Relaxed structures: NiPtBi2O8

In NiPtBi2O8, every Ni atom was replaced by Mn, Zn or Pd. Each began in the structure of NiPtBi2O8, and the atoms and the lattice relaxed within its symmetry.

PdPtBi2O8 (P2/m), held on the lattice of NiPtBi2O8, relaxed in PBEsol (VASP):
{"group": "P2/m", "cell": {"a": 4.657, "b": 6.617, "c": 4.718, "beta": 90.71}, "sites": [["Bi", "2i", 0, 0.2489, 0], ["O", "2m", 0.2442, 0, 0.1707], ["O", "2n", 0.2492, 0.5, 0.1671], ["O", "4o", 0.2821, 0.2526, 0.6281], ["Pd", "1g", 0.5, 0, 0.5], ["Pt", "1h", 0.5, 0.5, 0.5]]}
